Relaxed structures: ZrSi2

In ZrSi2, one Si atom in 20 (next to 2 Si and 6 Zr) was replaced by Ga, As or Sb. All runs used one cell of 30 atoms, in which the atoms and the lattice relaxed.

ZrSi2 (C2/c), relaxed in r2SCAN:
{"group": "C2/c", "cell": {"a": 3.688, "b": 14.866, "c": 3.666, "beta": 90.02}, "sites": [["Si", "4e", 0, 0.2503, 0.75], ["Si", "4e", 0, 0.4482, 0.25], ["Zr", "4e", 0, 0.1059, 0.25]]}

ZrSi2 (C2/c), relaxed in PBEsol:
{"group": "C2/c", "cell": {"a": 3.674, "b": 14.569, "c": 3.656, "beta": 90.01}, "sites": [["Si", "4e", 0, 0.2503, 0.25], ["Si", "4e", 0, 0.4459, 0.75], ["Zr", "4e", 0, 0.1048, 0.75]]}

ZrSi2 (C2/c), relaxed in r2SCAN+SOC:
{"group": "C2/c", "cell": {"a": 3.688, "b": 14.865, "c": 3.666, "beta": 90.02}, "sites": [["Si", "4e", 0, 0.2503, 0.75], ["Si", "4e", 0, 0.4482, 0.25], ["Zr", "4e", 0, 0.1059, 0.25]]}

ZrSi2 (C2/c), relaxed in HSE06:
{"group": "C2/c", "cell": {"a": 3.682, "b": 14.743, "c": 3.655, "beta": 90.02}, "sites": [["Si", "4e", 0, 0.2504, 0.25], ["Si", "4e", 0, 0.447, 0.75], ["Zr", "4e", 0, 0.1056, 0.75]]}

Ga substituting for Si (next to 2 Si and 6 Zr) in ZrSi2 (C2/c), 1 in 20, relaxed in r2SCAN:
30
Lattice="-3.6967 0 -7.3426 -7.3934 0 3.6714 -1.8483 7.4379 -3.6713" pbc="T T T"
Zr -5.571 5.863 -8.231
Zr -7.395 1.573 -6.425
Zr -3.705 1.584 -6.424
Si -9.24 3.726 -6.426
Si -5.545 3.711 -6.421
Ga -11.09 6.578 -6.425
Si -7.41 6.674 -6.419
Si -3.701 6.679 -6.43
Si -9.244 0.754 -4.582
Si -5.545 0.771 -4.589
Si -11.09 3.736 -4.585
Si -7.391 3.727 -4.589
Si -3.699 3.727 -4.589
Zr -9.219 5.864 -4.562
Zr -5.545 5.87 -4.589
Zr -7.385 1.584 -2.754
Zr -3.695 1.573 -2.754
Si -9.242 3.712 -2.753
Si -5.545 3.711 -2.757
Si -1.85 3.726 -2.753
Si -3.68 6.674 -2.76
Si -7.389 6.679 -2.748
Si -9.24 0.754 -0.925
Si -5.546 0.773 -0.916
Si -1.847 0.773 -0.92
Si -7.394 3.736 -0.922
Si -3.697 3.724 -0.918
Zr -9.265 5.864 -0.945
Zr -5.519 5.863 -0.948
Zr -7.393 1.584 0.918

Ga substituting for Si (next to 2 Si and 6 Zr) in ZrSi2 (C2/c), 1 in 20, relaxed in PBEsol:
30
Lattice="-3.6822 0 -7.3264 -7.3649 0 3.6634 -1.8411 7.2862 -3.6632" pbc="T T T"
Zr -5.55 5.76 -8.213
Zr -7.366 1.525 -6.409
Zr -3.691 1.534 -6.41
Si -5.524 3.636 -6.406
Si -9.204 3.653 -6.411
Ga -11.047 6.405 -6.41
Si -7.382 6.504 -6.403
Si -3.688 6.507 -6.417
Si -9.208 0.772 -4.571
Si -5.523 0.79 -4.579
Si -11.047 3.659 -4.574
Si -7.362 3.65 -4.578
Si -3.684 3.65 -4.58
Zr -5.523 5.768 -4.579
Zr -9.183 5.762 -4.55
Si -5.523 3.636 -2.751
Si -3.665 6.504 -2.755
Zr -7.356 1.534 -2.747
Zr -3.681 1.525 -2.748
Si -9.206 3.635 -2.747
Si -1.843 3.653 -2.747
Si -7.359 6.507 -2.741
Si -9.204 0.772 -0.923
Si -5.524 0.794 -0.913
Si -1.841 0.794 -0.918
Si -3.682 3.648 -0.916
Si -7.365 3.659 -0.92
Zr -9.229 5.762 -0.945
Zr -5.497 5.76 -0.945
Zr -7.365 1.535 0.916

Ga substituting for Si (next to 2 Si and 6 Zr) in ZrSi2 (C2/c), 1 in 20, relaxed in HSE06:
30
Lattice="-3.691 0 -7.3273 -7.3821 0 3.6637 -1.8455 7.3768 -3.6637" pbc="T T T"
Zr -5.564 5.82 -8.211
Zr -7.383 1.557 -6.411
Zr -3.699 1.566 -6.411
Si -9.224 3.697 -6.412
Si -5.536 3.679 -6.408
Ga -11.073 6.5 -6.411
Si -7.4 6.602 -6.404
Si -3.696 6.607 -6.418
Si -9.23 0.766 -4.574
Si -5.537 0.782 -4.58
Si -11.073 3.706 -4.575
Si -7.38 3.697 -4.579
Si -3.693 3.697 -4.58
Zr -5.537 5.826 -4.58
Zr -9.203 5.82 -4.549
Si -5.537 3.679 -2.752
Si -3.674 6.602 -2.755
Zr -7.374 1.566 -2.748
Zr -3.69 1.557 -2.748
Si -9.228 3.68 -2.748
Si -1.849 3.697 -2.747
Si -7.377 6.607 -2.742
Si -9.226 0.766 -0.922
Si -5.538 0.785 -0.914
Si -1.844 0.785 -0.918
Si -7.383 3.706 -0.921
Si -3.691 3.694 -0.916
Zr -9.253 5.82 -0.946
Zr -5.509 5.82 -0.948
Zr -7.382 1.569 0.916

As substituting for Si (next to 2 Si and 6 Zr) in ZrSi2 (C2/c), 1 in 20, relaxed in r2SCAN:
30
Lattice="-3.6949 0 -7.327 -7.3939 0 3.6655 -1.8475 7.4577 -3.6635" pbc="T T T"
Zr -5.549 5.856 -8.243
Zr -7.381 1.579 -6.414
Zr -3.697 1.584 -6.413
Si -9.236 3.706 -6.405
Si -5.551 3.722 -6.41
As -11.088 6.667 -6.409
Si -7.39 6.681 -6.408
Si -3.7 6.699 -6.427
Si -5.544 0.761 -4.579
Si -9.236 0.878 -4.607
Si -11.093 3.719 -4.574
Si -7.388 3.73 -4.571
Si -3.7 3.73 -4.586
Zr -9.236 5.856 -4.568
Zr -5.544 5.868 -4.579
Si -1.852 3.706 -2.752
Zr -7.391 1.584 -2.744
Zr -3.706 1.579 -2.743
Si -9.241 3.721 -2.746
Si -5.536 3.722 -2.747
Si -7.387 6.699 -2.731
Si -3.697 6.681 -2.75
Si -5.544 0.763 -0.913
Si -1.849 0.763 -0.917
Si -9.246 0.878 -0.885
Si -7.389 3.719 -0.917
Si -3.696 3.727 -0.915
Zr -9.246 5.856 -0.924
Zr -5.538 5.856 -0.915
Zr -7.393 1.576 0.918

As substituting for Si (next to 2 Si and 6 Zr) in ZrSi2 (C2/c), 1 in 20, relaxed in PBEsol:
30
Lattice="-3.6802 0 -7.3109 -7.3634 0 3.657 -1.8401 7.3075 -3.6555" pbc="T T T"
Zr -5.524 5.757 -8.226
Zr -7.351 1.53 -6.401
Zr -3.68 1.531 -6.399
Si -9.197 3.631 -6.392
Si -5.527 3.647 -6.397
As -11.043 6.506 -6.396
Si -7.36 6.513 -6.394
Si -3.685 6.532 -6.411
Si -5.521 0.778 -4.569
Si -9.198 0.896 -4.598
Si -11.047 3.641 -4.564
Si -7.358 3.653 -4.563
Si -3.684 3.653 -4.575
Zr -9.201 5.757 -4.561
Zr -5.521 5.766 -4.569
Zr -7.362 1.531 -2.739
Zr -3.692 1.53 -2.736
Si -9.203 3.646 -2.74
Si -5.515 3.647 -2.741
Si -1.845 3.631 -2.746
Si -7.357 6.532 -2.726
Si -3.682 6.513 -2.743
Si -5.522 0.78 -0.912
Si -1.841 0.78 -0.915
Si -9.208 0.896 -0.883
Si -7.359 3.641 -0.917
Si -3.681 3.651 -0.913
Zr -9.205 5.757 -0.92
Zr -5.519 5.757 -0.912
Zr -7.363 1.527 0.915

As substituting for Si (next to 2 Si and 6 Zr) in ZrSi2 (C2/c), 1 in 20, relaxed in HSE06:
30
Lattice="-3.6896 0 -7.3074 -7.3846 0 3.6565 -1.8448 7.3925 -3.6537" pbc="T T T"
Zr -5.539 5.81 -8.221
Zr -7.371 1.56 -6.397
Zr -3.69 1.563 -6.396
Si -9.223 3.673 -6.388
Si -5.543 3.689 -6.393
As -11.073 6.596 -6.392
Si -7.381 6.604 -6.391
Si -3.695 6.623 -6.408
Si -5.536 0.773 -4.566
Si -9.224 0.891 -4.594
Si -11.078 3.685 -4.561
Si -7.378 3.697 -4.56
Si -3.694 3.697 -4.573
Zr -9.226 5.811 -4.557
Zr -5.536 5.82 -4.566
Zr -7.383 1.563 -2.737
Zr -3.701 1.56 -2.735
Si -9.229 3.688 -2.738
Si -5.529 3.689 -2.739
Si -1.849 3.673 -2.745
Si -7.378 6.623 -2.725
Si -3.692 6.604 -2.742
Si -5.537 0.774 -0.911
Si -1.846 0.774 -0.914
Si -9.233 0.891 -0.882
Si -7.379 3.685 -0.915
Si -3.691 3.694 -0.912
Zr -9.231 5.811 -0.919
Zr -5.533 5.81 -0.911
Zr -7.384 1.557 0.916

Sb substituting for Si (next to 2 Si and 6 Zr) in ZrSi2 (C2/c), 1 in 20, relaxed in r2SCAN:
30
Lattice="-3.7145 0 -7.3757 -7.4373 0 3.692 -1.8573 7.4857 -3.6878" pbc="T T T"
Zr -5.635 5.852 -8.243
Zr -7.409 1.578 -6.462
Zr -3.732 1.599 -6.458
Sb -11.151 6.619 -6.45
Si -3.735 6.751 -6.492
Si -9.27 3.722 -6.445
Si -5.583 3.724 -6.442
Si -7.448 6.709 -6.433
Si -9.283 0.978 -4.661
Si -5.575 0.747 -4.608
Si -11.159 3.734 -4.592
Si -7.415 3.737 -4.599
Si -3.734 3.737 -4.617
Zr -5.575 5.891 -4.608
Zr -9.237 5.852 -4.539
Zr -7.417 1.599 -2.759
Zr -3.74 1.578 -2.754
Si -9.293 3.718 -2.762
Si -5.567 3.724 -2.775
Si -1.879 3.722 -2.772
Si -3.701 6.709 -2.784
Si -7.415 6.751 -2.724
Zr -9.35 5.852 -0.986
Zr -5.514 5.852 -0.973
Si -5.579 0.757 -0.909
Si -1.856 0.757 -0.932
Si -9.304 0.978 -0.864
Si -7.428 3.734 -0.932
Si -3.717 3.717 -0.92
Zr -7.436 1.607 0.926

Sb substituting for Si (next to 2 Si and 6 Zr) in ZrSi2 (C2/c), 1 in 20, relaxed in PBEsol:
30
Lattice="-3.7004 0 -7.3576 -7.4063 0 3.6816 -1.8502 7.3334 -3.6788" pbc="T T T"
Zr -5.614 5.752 -8.225
Si -3.723 6.584 -6.478
Zr -7.38 1.527 -6.447
Zr -3.718 1.544 -6.443
Si -9.231 3.648 -6.429
Si -5.561 3.648 -6.427
Sb -11.106 6.458 -6.436
Si -7.42 6.538 -6.415
Si -5.553 0.761 -4.598
Si -9.245 0.999 -4.646
Si -11.115 3.656 -4.58
Si -7.386 3.657 -4.588
Si -3.719 3.657 -4.607
Zr -5.553 5.787 -4.598
Zr -9.201 5.752 -4.527
Zr -7.387 1.544 -2.752
Si -9.256 3.639 -2.757
Si -5.544 3.648 -2.768
Si -1.874 3.648 -2.766
Si -3.685 6.538 -2.78
Zr -3.726 1.527 -2.749
Si -7.382 6.584 -2.717
Zr -9.31 5.752 -0.986
Zr -5.492 5.752 -0.97
Si -5.555 0.775 -0.906
Si -1.849 0.775 -0.931
Si -9.267 0.999 -0.867
Si -3.702 3.638 -0.919
Si -7.397 3.656 -0.933
Zr -7.406 1.556 0.922

Sb substituting for Si (next to 2 Si and 6 Zr) in ZrSi2 (C2/c), 1 in 20, relaxed in r2SCAN+SOC:
30
Lattice="-3.7139 0 -7.3775 -7.4369 0 3.6934 -1.8569 7.4852 -3.6887" pbc="T T T"
Zr -5.634 5.852 -8.245
Zr -7.408 1.578 -6.464
Zr -3.731 1.599 -6.46
Sb -11.149 6.619 -6.451
Si -3.734 6.751 -6.494
Si -9.269 3.722 -6.446
Si -5.582 3.724 -6.444
Si -7.447 6.709 -6.434
Si -9.282 0.979 -4.662
Si -5.574 0.747 -4.609
Si -11.158 3.733 -4.593
Si -7.415 3.736 -4.6
Si -3.733 3.736 -4.618
Zr -5.574 5.89 -4.609
Zr -9.236 5.851 -4.539
Zr -7.417 1.599 -2.759
Zr -3.74 1.578 -2.755
Si -9.292 3.718 -2.763
Si -5.566 3.724 -2.775
Si -1.879 3.722 -2.772
Si -3.701 6.709 -2.784
Si -7.414 6.751 -2.725
Zr -9.349 5.851 -0.986
Zr -5.514 5.852 -0.974
Si -5.579 0.757 -0.909
Si -1.855 0.757 -0.933
Si -9.303 0.979 -0.863
Si -7.427 3.733 -0.933
Si -3.717 3.716 -0.921
Zr -7.436 1.607 0.926

Sb substituting for Si (next to 2 Si and 6 Zr) in ZrSi2 (C2/c), 1 in 20, relaxed in HSE06:
30
Lattice="-3.7084 0 -7.3549 -7.4265 0 3.6824 -1.8542 7.4213 -3.6774" pbc="T T T"
Zr -5.624 5.807 -8.221
Si -3.729 6.675 -6.473
Zr -7.398 1.559 -6.443
Zr -3.725 1.578 -6.44
Si -9.256 3.691 -6.426
Si -5.575 3.691 -6.424
Sb -11.133 6.554 -6.431
Si -7.437 6.631 -6.414
Si -5.566 0.757 -4.595
Si -9.269 0.992 -4.645
Si -11.143 3.701 -4.578
Si -7.404 3.704 -4.586
Si -3.728 3.704 -4.605
Zr -5.566 5.843 -4.595
Zr -9.225 5.806 -4.526
Zr -7.407 1.578 -2.75
Si -9.279 3.685 -2.754
Si -5.557 3.691 -2.766
Si -1.876 3.691 -2.764
Si -3.695 6.631 -2.776
Zr -3.734 1.559 -2.747
Si -7.403 6.675 -2.717
Zr -9.334 5.806 -0.981
Zr -5.508 5.807 -0.969
Si -5.57 0.768 -0.906
Si -1.853 0.768 -0.929
Si -9.29 0.992 -0.863
Si -7.416 3.701 -0.93
Si -3.712 3.684 -0.918
Zr -7.425 1.587 0.924
